Relaxed structures from a DFT study of Ir on In's site in InP (F-43m)

They can include metastable forms and reference structures, such as a clean host or a free molecule. Learned potentials proposed many of the starting structures, and made any amorphous part.

A periodic cell (In26IrP27, charge -3, net moment 1 μB), relaxed in HSE06:
54
Lattice="-8.8286 0 8.8286 0 8.8286 8.8286 -8.8286 8.8286 0" pbc="T T T"
P -4.424 4.411 4.405
P -7.369 7.341 4.375
P -10.303 10.294 4.383
In -2.957 2.925 5.877
In -5.903 5.902 5.887
In -8.831 8.82 5.852
P -7.364 4.386 7.348
P -10.311 7.35 7.348
P -7.355 10.292 7.342
P -10.315 13.234 7.343
P -4.387 7.343 7.352
P -13.282 10.292 7.356
In -8.839 5.859 8.82
In -11.809 8.821 8.828
In -5.865 8.822 8.814
In -8.837 11.779 8.821
In -14.791 11.715 8.909
In -11.712 14.75 8.885
P -16.354 10.133 10.143
P -10.118 16.299 10.11
P -10.31 4.386 10.296
P -13.29 7.345 10.289
P -7.363 7.351 10.294
P -10.318 10.292 10.301
P -4.389 10.293 10.286
P -13.256 13.24 10.287
P -7.359 13.236 10.298
In -14.793 8.913 11.701
In -17.58 11.718 11.703
In -8.904 14.749 11.699
In -11.692 17.589 11.681
In -11.776 5.903 11.75
In -8.844 8.822 11.79
In -11.807 11.78 11.791
In -5.892 11.752 11.76
In -14.709 14.702 11.776
P -13.252 10.266 13.235
P -16.195 13.241 13.231
P -10.304 13.239 13.24
P -13.251 16.207 13.237
P -10.307 7.342 13.265
P -7.372 10.297 13.262
In -14.694 11.779 14.68
In -11.794 14.697 14.693
In -11.714 8.912 14.768
In -8.927 11.719 14.77
In -17.603 14.748 14.768
In -14.812 17.59 14.789
P -13.248 13.239 16.186
P -10.152 10.132 16.327
P -16.387 16.301 16.36
Ir -8.84 8.838 17.649
In -11.71 11.717 17.559
In -14.795 14.753 17.58

A periodic cell (In26IrP27, net moment 2 μB), relaxed in HSE06:
54
Lattice="-8.8286 0 8.8286 0 8.8286 8.8286 -8.8286 8.8286 0" pbc="T T T"
In -2.877 0.01 2.881
In -5.875 2.93 2.95
P -4.414 4.41 4.415
P -7.354 7.357 4.405
P -10.285 10.298 4.404
In -5.952 0.009 5.947
In -8.841 2.936 5.918
In -2.956 2.929 5.877
In -11.779 5.898 5.88
In -5.881 5.897 5.881
In -0.014 5.898 5.911
In -8.823 8.827 5.881
P -7.358 4.423 7.358
P -10.302 7.362 7.356
P -4.399 7.358 7.353
P -13.259 10.295 7.373
P -7.35 10.295 7.354
P -10.305 13.215 7.351
In -11.732 2.933 8.817
In -5.922 2.937 8.839
In -8.828 5.9 8.829
In -2.909 5.903 8.814
Ir -17.651 8.83 8.833
In -11.779 8.826 8.835
In -5.878 8.826 8.822
In -8.829 11.761 8.828
In -5.919 14.729 8.839
P -10.119 16.269 10.128
P -16.314 10.18 10.181
P -10.298 4.423 10.3
P -13.258 7.359 10.303
P -7.353 7.363 10.304
P -10.305 10.295 10.305
P -4.398 10.296 10.287
P -7.352 13.216 10.306
P -13.239 13.25 10.3
In -8.818 2.94 11.742
In -14.75 8.858 11.741
In -8.818 14.727 11.745
In -11.779 5.898 11.773
In -5.877 5.9 11.778
In -8.835 8.827 11.776
In -11.778 11.774 11.778
P -13.241 10.293 13.245
P -10.301 13.249 13.243
P -16.181 13.25 13.246
P -13.241 16.226 13.244
P -10.304 7.355 13.253
P -7.37 10.298 13.254
In -11.732 8.859 14.748
In -14.706 11.774 14.71
P -13.242 13.249 16.189
P -10.164 10.174 16.313
P -16.366 16.267 16.357

A periodic cell (In26IrP27, charge -1, net moment 3 μB), relaxed in HSE06:
54
Lattice="-8.8286 0 8.8286 0 8.8286 8.8286 -8.8286 8.8286 0" pbc="T T T"
In -5.885 2.952 2.936
P -4.41 4.42 4.411
P -7.353 7.357 4.398
P -10.297 10.299 4.406
In -2.936 2.952 5.884
In -5.886 5.898 5.884
In -8.824 8.829 5.873
P -7.349 4.401 7.351
P -10.294 7.349 7.353
P -4.398 7.356 7.355
P -13.242 10.298 7.352
P -7.352 10.299 7.354
P -10.294 13.253 7.354
In -8.823 5.873 8.825
In -11.773 8.828 8.824
In -5.875 8.829 8.825
In -14.753 11.726 8.848
In -8.824 11.783 8.825
Ir -8.82 17.619 8.828
In -11.732 14.753 8.852
P -16.315 10.165 10.159
P -10.188 16.3 10.188
P -10.296 4.401 10.3
P -7.351 7.349 10.298
P -13.249 7.357 10.296
P -10.295 10.298 10.298
P -4.405 10.298 10.3
P -13.241 13.231 10.286
P -7.353 13.255 10.296
In -14.755 8.867 11.722
In -17.626 11.725 11.722
In -8.856 14.754 11.732
In -11.736 17.64 11.737
In -11.764 5.897 11.764
In -8.824 8.828 11.777
In -11.775 11.775 11.779
In -14.708 14.699 11.771
P -13.236 10.282 13.241
P -7.349 10.299 13.246
P -16.192 13.231 13.237
P -10.282 13.231 13.245
P -13.237 16.18 13.24
P -10.294 7.356 13.252
In -14.699 11.775 14.701
In -11.769 14.698 14.708
In -17.623 14.754 14.746
In -14.74 17.639 14.741
In -11.719 8.866 14.759
In -8.851 11.723 14.758
P -13.232 13.23 16.196
P -10.155 10.16 16.324
P -16.287 16.299 16.292
In -11.72 11.724 17.629
In -14.744 14.753 17.624

A periodic cell (In26IrP27, charge +2), relaxed in DD-RSH-CAM:
54
Lattice="-8.8286 0 8.8286 0 8.8286 8.8286 -8.8286 8.8286 0" pbc="T T T"
In -5.885 5.885 0.042
In -2.928 2.922 0.059
In -2.946 0.043 2.947
In -0.051 2.924 2.932
In -5.883 2.952 2.948
In -8.791 5.886 2.942
In -5.899 8.795 2.927
In -2.95 5.883 2.954
P -4.413 4.407 4.416
P -7.361 7.358 4.421
P -10.293 10.281 4.434
In -5.879 0.042 5.884
In -8.775 2.92 5.903
In -2.944 2.952 5.882
In -11.759 5.871 5.897
In -5.878 5.883 5.876
In -0.037 5.887 5.889
In -8.826 8.819 5.907
In -2.925 8.794 5.905
In -5.89 11.753 5.894
P -7.36 4.42 7.363
P -10.299 7.342 7.356
P -4.423 7.358 7.364
P -13.22 10.28 7.364
P -7.356 10.291 7.359
P -10.289 13.225 7.368
In -5.894 2.925 8.773
In -8.827 5.899 8.831
In -2.941 5.886 8.787
In -11.747 8.818 8.831
In -5.908 8.819 8.83
In -8.827 11.748 8.831
Ir -8.822 17.595 8.834
P -16.362 10.129 10.118
P -10.167 16.324 10.164
P -10.293 4.421 10.299
P -7.353 7.342 10.306
P -13.232 7.358 10.297
P -10.297 10.291 10.303
P -4.432 10.28 10.298
P -13.243 13.219 10.3
P -7.364 13.227 10.294
In -5.892 5.873 11.765
In -8.828 8.819 11.753
In -11.762 11.753 11.769
P -10.293 7.357 13.239
P -13.24 10.292 13.246
P -7.36 10.28 13.229
P -16.186 13.219 13.242
P -10.293 13.218 13.25
P -13.238 16.163 13.246
P -13.235 13.217 16.192
P -16.316 16.324 16.324
P -10.115 10.12 16.376

A periodic cell (In26IrP27), relaxed in DD-RSH-CAM:
54
Lattice="-8.8286 0 8.8286 0 8.8286 8.8286 -8.8286 8.8286 0" pbc="T T T"
In -2.892 0.03 2.896
In -2.916 5.823 2.921
In -8.821 5.979 2.899
In -8.789 11.694 2.922
In -5.822 8.8 3.012
P -4.412 4.392 4.416
P -10.286 10.289 4.434
P -7.333 7.337 4.453
In -3.003 8.814 5.82
In -5.936 0.031 5.933
In -5.904 5.823 5.915
In -8.816 8.817 5.905
In -11.762 11.779 5.897
P -4.44 7.347 7.338
P -7.378 4.33 7.376
P -10.292 7.335 7.367
P -13.227 10.288 7.372
P -7.358 10.315 7.362
P -10.296 13.268 7.358
Ir -8.831 0.185 8.827
In -8.829 5.847 8.828
In -14.766 5.982 8.84
In -2.885 5.986 8.817
In -11.755 8.817 8.842
In -5.901 8.82 8.818
In -2.922 11.7 8.781
In -8.825 11.801 8.831
In -14.744 11.69 8.867
P -10.078 16.41 10.1
P -10.278 4.33 10.28
P -13.209 7.339 10.325
P -7.364 7.336 10.292
P -16.213 10.014 10.283
P -10.297 10.316 10.297
P -4.424 10.29 10.285
P -13.232 13.267 10.268
P -7.355 13.269 10.306
In -8.839 8.821 11.752
In -11.765 11.808 11.76
In -5.892 11.777 11.762
In -14.709 14.715 11.773
P -10.318 7.344 13.212
P -7.37 10.291 13.228
P -13.245 10.354 13.241
P -10.281 13.273 13.226
P -13.243 16.216 13.243
P -16.211 13.269 13.254
In -8.876 11.705 14.725
In -14.723 11.808 14.723
In -11.778 14.716 14.711
In -8.837 5.984 14.764
P -10.275 10.049 16.197
P -13.258 13.272 16.212
P -16.392 16.412 16.401

A periodic cell (In26IrP27, charge -1, net moment 1 μB), relaxed in DD-RSH-CAM:
54
Lattice="-8.8286 0 8.8286 0 8.8286 8.8286 -8.8286 8.8286 0" pbc="T T T"
In -11.671 8.823 2.855
P -4.408 4.39 4.413
P -7.334 7.333 4.419
P -10.273 10.291 4.407
In -5.888 5.854 5.903
In -8.81 8.813 5.88
In -11.772 11.747 5.884
P -4.399 7.341 7.342
P -10.299 13.228 7.344
P -7.363 4.362 7.364
P -10.294 7.346 7.359
P -13.255 10.286 7.375
P -7.345 10.3 7.351
Ir -8.833 0.121 8.818
In -8.824 5.86 8.826
In -11.777 8.813 8.839
In -5.871 8.817 8.813
In -8.822 11.777 8.827
In -11.693 14.775 8.833
In -14.756 11.718 8.887
P -10.052 16.33 10.088
P -16.26 10.099 10.236
P -10.283 4.362 10.288
P -13.243 7.337 10.313
P -7.351 7.347 10.293
P -10.301 10.298 10.301
P -4.389 10.288 10.277
P -7.342 13.227 10.31
P -13.228 13.267 10.279
In -17.591 11.725 11.736
In -8.83 14.765 11.718
In -11.756 5.854 11.753
In -14.71 8.848 11.778
In -8.836 8.815 11.771
In -5.875 11.745 11.768
In -11.776 11.792 11.771
In -14.693 14.724 11.78
P -10.308 7.337 13.237
P -13.238 10.312 13.238
P -7.372 10.291 13.249
P -10.292 13.27 13.226
P -13.237 16.246 13.239
P -16.187 13.265 13.25
In -11.767 8.853 14.7
In -8.889 11.734 14.734
In -14.699 11.791 14.706
In -11.784 14.724 14.697
In -5.975 8.82 14.796
In -17.642 14.77 14.767
P -10.227 10.128 16.233
P -13.25 13.27 16.196
P -16.409 16.33 16.407
In -11.729 11.728 17.588
In -14.776 14.771 17.645

A periodic cell (In26IrP27, charge -2), relaxed in DD-RSH-CAM:
54
Lattice="-8.8286 0 8.8286 0 8.8286 8.8286 -8.8286 8.8286 0" pbc="T T T"
P -4.407 4.41 4.404
P -7.343 7.347 4.38
P -10.264 10.315 4.372
In -8.808 8.831 5.849
In -5.875 5.905 5.886
In -11.788 11.731 5.866
In -8.804 14.736 5.932
P -10.3 7.379 7.346
P -4.359 7.354 7.341
P -7.33 10.298 7.337
P -10.309 13.2 7.329
P -7.355 4.416 7.352
P -13.291 10.309 7.378
Ir -8.81 0.056 8.831
In -8.821 5.903 8.821
In -11.804 8.831 8.832
In -5.836 8.832 8.806
In -8.821 11.765 8.819
In -11.678 14.75 8.845
In -5.966 14.751 8.786
In -14.778 11.77 8.908
P -10.03 16.278 10.064
P -16.316 10.18 10.186
P -10.288 4.416 10.289
P -13.286 7.354 10.294
P -7.339 7.381 10.295
P -10.31 10.299 10.302
P -4.353 10.309 10.265
P -7.335 13.204 10.306
P -13.226 13.282 10.292
In -11.627 17.634 11.641
In -11.771 5.908 11.748
In -14.771 8.911 11.718
In -17.567 11.781 11.717
In -8.844 14.737 11.703
In -8.834 8.832 11.79
In -5.861 11.733 11.771
In -11.79 11.791 11.786
In -14.676 14.754 11.786
P -13.232 10.282 13.236
P -16.159 13.281 13.243
P -10.305 13.279 13.23
P -13.233 16.294 13.237
P -10.302 7.348 13.258
P -7.379 10.315 13.271
In -14.675 11.79 14.686
In -11.794 14.747 14.685
In -11.695 8.916 14.754
In -8.912 11.772 14.761
In -14.846 17.633 14.827
P -13.24 13.277 16.183
P -10.142 10.163 16.302
P -16.445 16.276 16.401
In -11.687 11.761 17.558

A periodic cell (In26IrP27, charge +1, net moment 1 μB), relaxed in DD-RSH-CAM:
54
Lattice="-8.8286 0 8.8286 0 8.8286 8.8286 -8.8286 8.8286 0" pbc="T T T"
In -2.922 0.051 2.923
In -5.888 2.957 2.938
In -8.799 5.937 2.925
In -2.933 5.861 2.938
In -8.834 11.734 2.926
In -5.868 8.806 2.962
P -4.41 4.404 4.412
P -7.345 7.356 4.442
P -10.287 10.295 4.433
In -5.899 0.053 5.897
In -2.937 2.96 5.888
In -11.766 5.887 5.888
In -5.886 5.858 5.892
In -8.821 8.826 5.907
In -2.957 8.817 5.869
P -4.435 7.364 7.348
P -7.369 4.385 7.366
P -10.293 7.343 7.361
P -13.219 10.292 7.368
P -7.356 10.311 7.358
P -10.289 13.252 7.362
Ir -8.825 0.035 8.83
In -8.829 5.875 8.829
In -2.917 5.941 8.794
In -11.747 8.824 8.835
In -5.906 8.828 8.823
In -14.731 11.733 8.813
In -2.926 11.735 8.824
In -8.825 11.779 8.83
In -14.735 5.938 8.856
P -10.133 16.356 10.147
P -16.283 10.084 10.198
P -10.29 4.379 10.289
P -7.359 7.344 10.294
P -13.217 7.358 10.31
P -10.298 10.313 10.299
P -4.426 10.296 10.287
P -13.234 13.251 10.282
P -7.358 13.253 10.297
In -8.833 8.827 11.747
In -5.887 5.886 11.764
In -11.767 11.786 11.766
P -10.305 7.364 13.223
P -13.244 10.322 13.241
P -7.368 10.295 13.224
P -16.195 13.252 13.249
P -10.287 13.255 13.232
P -13.24 16.192 13.24
In -8.853 5.941 14.735
In -8.827 11.739 14.723
In -14.719 11.785 14.72
P -13.25 13.255 16.196
P -10.192 10.1 16.28
P -16.335 16.361 16.347

A periodic cell (In26IrP27, charge -4), relaxed in DD-RSH-CAM:
54
Lattice="-8.8286 0 8.8286 0 8.8286 8.8286 -8.8286 8.8286 0" pbc="T T T"
P -4.423 4.435 4.405
P -7.361 7.37 4.365
P -10.319 10.308 4.386
In -8.837 8.829 5.847
In -2.938 2.964 5.893
In -5.918 5.914 5.893
P -7.352 4.354 7.342
P -13.27 10.31 7.343
P -7.36 10.308 7.346
P -10.3 7.341 7.356
P -4.387 7.359 7.352
P -10.305 13.294 7.355
In -8.837 5.817 8.82
In -11.806 8.83 8.821
In -5.867 8.829 8.822
In -8.835 11.812 8.823
Ir -8.855 17.514 8.809
In -14.819 11.654 8.945
In -11.719 14.786 8.92
P -16.437 10.041 10.05
P -10.208 16.354 10.185
P -10.316 4.354 10.304
P -7.37 7.338 10.288
P -13.29 7.369 10.295
P -10.309 10.308 10.3
P -4.4 10.31 10.3
P -13.265 13.22 10.265
P -7.367 13.3 10.289
In -11.762 5.914 11.74
In -14.818 8.979 11.664
In -17.544 11.652 11.668
In -5.91 11.793 11.746
In -8.933 14.8 11.696
In -11.759 17.585 11.742
In -8.834 8.829 11.794
In -11.809 11.795 11.803
In -14.728 14.656 11.763
P -13.247 10.261 13.239
P -16.227 13.221 13.222
P -10.271 13.228 13.246
P -13.254 16.124 13.236
P -10.306 7.361 13.272
P -7.355 10.311 13.258
In -14.688 11.794 14.673
In -11.776 14.658 14.709
In -14.747 17.586 14.732
In -11.689 8.952 14.8
In -8.957 11.665 14.8
In -17.568 14.789 14.773
P -13.242 13.228 16.212
P -16.306 16.358 16.285
P -10.088 10.058 16.399
In -11.688 11.667 17.527
In -14.789 14.8 17.55

A periodic cell (In26IrP27, charge -3, net moment 1 μB), relaxed in DD-RSH-CAM:
54
Lattice="-8.8286 0 8.8286 0 8.8286 8.8286 -8.8286 8.8286 0" pbc="T T T"
P -4.423 4.409 4.406
P -7.368 7.341 4.37
P -10.302 10.297 4.375
In -8.832 8.819 5.847
In -5.905 5.9 5.887
In -11.784 11.747 5.879
P -7.363 4.38 7.347
P -10.311 7.349 7.349
P -4.383 7.341 7.349
P -7.356 10.29 7.341
P -10.317 13.237 7.341
P -13.291 10.295 7.357
Ir -8.836 0.02 8.822
In -8.837 5.855 8.821
In -11.814 8.82 8.826
In -5.86 8.82 8.814
In -8.838 11.779 8.82
In -14.795 11.714 8.916
In -11.705 14.757 8.891
P -16.352 10.137 10.144
P -10.114 16.31 10.104
P -10.312 4.38 10.296
P -13.294 7.343 10.289
P -7.363 7.352 10.294
P -10.318 10.291 10.301
P -4.384 10.294 10.287
P -13.253 13.242 10.284
P -7.36 13.241 10.298
In -11.775 5.901 11.75
In -14.796 8.914 11.696
In -17.573 11.717 11.699
In -8.91 14.756 11.691
In -11.687 17.584 11.676
In -8.844 8.821 11.795
In -5.895 11.749 11.759
In -11.809 11.777 11.794
In -14.707 14.699 11.778
P -13.252 10.258 13.236
P -16.199 13.242 13.234
P -10.3 13.24 13.237
P -13.251 16.213 13.235
P -10.309 7.34 13.27
P -7.371 10.296 13.268
In -14.692 11.778 14.679
In -11.797 14.695 14.691
In -11.708 8.915 14.773
In -8.934 11.713 14.774
In -17.598 14.754 14.775
In -14.816 17.584 14.794
P -13.249 13.24 16.19
P -10.149 10.13 16.331
P -16.392 16.31 16.363
In -11.706 11.712 17.552
In -14.801 14.759 17.573

A periodic cell (In26IrP27, net moment 2 μB), relaxed in DD-RSH-CAM:
54
Lattice="-8.8286 0 8.8286 0 8.8286 8.8286 -8.8286 8.8286 0" pbc="T T T"
Ir -8.822 8.821 0.005
In -2.875 0.011 2.879
In -5.875 2.929 2.951
P -4.414 4.41 4.415
P -7.352 7.358 4.403
P -10.283 10.299 4.403
In -5.954 0.01 5.948
In -8.845 2.935 5.92
In -2.956 2.927 5.876
In -11.779 5.898 5.88
In -5.881 5.898 5.882
In -0.014 5.899 5.912
In -8.823 8.826 5.881
P -10.306 13.214 7.35
P -7.358 4.421 7.357
P -10.302 7.362 7.356
P -4.398 7.36 7.351
P -13.26 10.296 7.374
P -7.35 10.295 7.353
In -11.729 2.931 8.812
In -5.924 2.936 8.843
In -8.828 5.898 8.829
In -2.909 5.904 8.813
In -11.779 8.826 8.835
In -5.878 8.826 8.822
In -8.829 11.76 8.828
In -5.92 14.73 8.839
P -10.12 16.269 10.128
P -16.32 10.178 10.176
P -10.298 4.421 10.301
P -13.26 7.36 10.304
P -7.353 7.362 10.303
P -10.306 10.296 10.306
P -4.397 10.297 10.285
P -7.352 13.216 10.307
P -13.238 13.252 10.299
In -8.813 2.939 11.74
In -14.753 8.863 11.738
In -8.818 14.728 11.744
In -11.779 5.898 11.772
In -5.877 5.9 11.778
In -8.835 8.826 11.777
In -11.778 11.774 11.779
P -13.241 10.291 13.245
P -16.181 13.251 13.247
P -10.301 13.251 13.242
P -13.241 16.229 13.244
P -10.306 7.357 13.254
P -7.372 10.299 13.255
In -14.705 11.774 14.71
In -11.729 8.864 14.751
P -13.242 13.25 16.19
P -10.158 10.171 16.319
P -16.366 16.267 16.356

A periodic cell (In26IrP27, charge -2, net moment 2 μB), relaxed in DD-RSH-CAM:
54
Lattice="-8.8286 0 8.8286 0 8.8286 8.8286 -8.8286 8.8286 0" pbc="T T T"
P -4.413 4.407 4.416
P -7.348 7.341 4.413
P -10.3 10.294 4.413
In -5.903 5.867 5.907
In -8.822 8.821 5.879
In -11.76 11.78 5.899
P -7.362 4.349 7.362
P -10.296 7.338 7.363
P -4.406 7.344 7.353
P -13.247 10.295 7.357
P -7.356 10.307 7.359
P -10.298 13.278 7.359
Ir -8.835 0.137 8.824
In -8.829 5.839 8.828
In -11.78 8.823 8.835
In -5.877 8.823 8.823
In -8.825 11.808 8.831
In -14.758 11.692 8.896
In -11.699 14.805 8.886
P -10.119 16.38 10.133
P -16.264 10.11 10.227
P -10.293 4.35 10.296
P -13.245 7.341 10.308
P -7.362 7.339 10.295
P -10.298 10.309 10.299
P -4.405 10.293 10.302
P -13.237 13.252 10.275
P -7.354 13.28 10.305
In -17.59 11.693 11.733
In -8.886 14.802 11.709
In -11.711 17.616 11.716
In -11.751 5.866 11.753
In -8.834 8.824 11.778
In -14.722 8.864 11.765
In -11.783 11.796 11.781
In -5.895 11.777 11.758
In -14.706 14.697 11.779
P -10.303 7.343 13.248
P -13.243 10.305 13.243
P -7.354 10.294 13.248
P -16.208 13.253 13.249
P -10.28 13.254 13.235
P -13.244 16.196 13.242
In -11.762 8.867 14.72
In -8.899 11.7 14.745
In -14.703 11.796 14.704
In -11.781 14.697 14.705
In -17.598 14.804 14.784
In -14.773 17.617 14.772
P -13.249 13.255 16.208
P -10.228 10.132 16.252
P -16.356 16.381 16.365
In -11.735 11.7 17.586
In -14.781 14.802 17.601

A periodic cell (In26IrP27, charge -1, net moment 3 μB), relaxed in DD-RSH-CAM:
54
Lattice="-8.8286 0 8.8286 0 8.8286 8.8286 -8.8286 8.8286 0" pbc="T T T"
In -5.886 2.952 2.935
P -4.41 4.42 4.411
P -7.353 7.357 4.396
P -10.297 10.3 4.405
In -2.936 2.952 5.884
In -5.886 5.898 5.883
In -8.824 8.829 5.873
P -7.349 4.4 7.35
P -10.294 7.349 7.353
P -4.397 7.357 7.354
P -13.242 10.299 7.352
P -7.352 10.299 7.354
P -10.294 13.255 7.354
In -8.823 5.871 8.825
In -11.774 8.828 8.825
In -5.874 8.829 8.825
In -14.754 11.725 8.85
In -8.824 11.784 8.825
Ir -8.82 17.616 8.828
In -11.732 14.753 8.854
P -16.316 10.165 10.158
P -10.19 16.3 10.19
P -10.297 4.4 10.3
P -7.351 7.35 10.298
P -13.25 7.358 10.297
P -10.295 10.298 10.299
P -4.404 10.299 10.3
P -13.241 13.231 10.285
P -7.353 13.257 10.296
In -14.756 8.87 11.721
In -17.625 11.724 11.721
In -8.858 14.754 11.732
In -11.737 17.639 11.737
In -11.764 5.897 11.764
In -8.824 8.828 11.778
In -11.775 11.775 11.78
In -14.708 14.699 11.771
P -13.236 10.28 13.241
P -7.349 10.3 13.246
P -16.193 13.23 13.237
P -10.28 13.23 13.246
P -13.237 16.18 13.24
P -10.295 7.356 13.254
In -14.698 11.775 14.701
In -11.769 14.697 14.708
In -17.621 14.754 14.746
In -14.74 17.638 14.741
In -11.718 8.869 14.761
In -8.852 11.721 14.759
P -13.232 13.229 16.197
P -10.153 10.16 16.326
P -16.285 16.299 16.29
In -11.719 11.722 17.627
In -14.744 14.753 17.622

A periodic cell (In26IrP27, charge -2, net moment 2 μB), relaxed in HSE06:
54
Lattice="-8.8286 0 8.8286 0 8.8286 8.8286 -8.8286 8.8286 0" pbc="T T T"
P -4.413 4.407 4.416
P -7.348 7.341 4.413
P -10.3 10.294 4.413
In -5.903 5.867 5.907
In -8.822 8.821 5.879
In -11.76 11.78 5.899
P -7.362 4.349 7.362
P -10.296 7.338 7.363
P -4.406 7.344 7.353
P -13.247 10.295 7.357
P -7.356 10.307 7.359
P -10.298 13.278 7.359
Ir -8.835 0.137 8.824
In -8.829 5.839 8.828
In -11.78 8.823 8.835
In -5.877 8.823 8.823
In -8.825 11.808 8.831
In -14.758 11.692 8.896
In -11.699 14.805 8.886
P -10.119 16.38 10.133
P -16.264 10.11 10.227
P -10.293 4.35 10.296
P -13.245 7.341 10.308
P -7.362 7.339 10.295
P -10.298 10.309 10.299
P -4.405 10.293 10.302
P -13.237 13.252 10.275
P -7.354 13.28 10.305
In -17.59 11.693 11.733
In -8.886 14.802 11.709
In -11.711 17.616 11.716
In -11.751 5.866 11.753
In -8.834 8.824 11.778
In -14.722 8.864 11.765
In -11.783 11.796 11.781
In -5.895 11.777 11.758
In -14.706 14.697 11.779
P -10.303 7.343 13.248
P -13.243 10.305 13.243
P -7.354 10.294 13.248
P -16.208 13.253 13.249
P -10.28 13.254 13.235
P -13.244 16.196 13.242
In -11.762 8.867 14.72
In -8.899 11.7 14.745
In -14.703 11.796 14.704
In -11.781 14.697 14.705
In -17.598 14.804 14.784
In -14.773 17.617 14.772
P -13.249 13.255 16.208
P -10.228 10.132 16.252
P -16.356 16.381 16.365
In -11.735 11.7 17.586
In -14.781 14.802 17.601
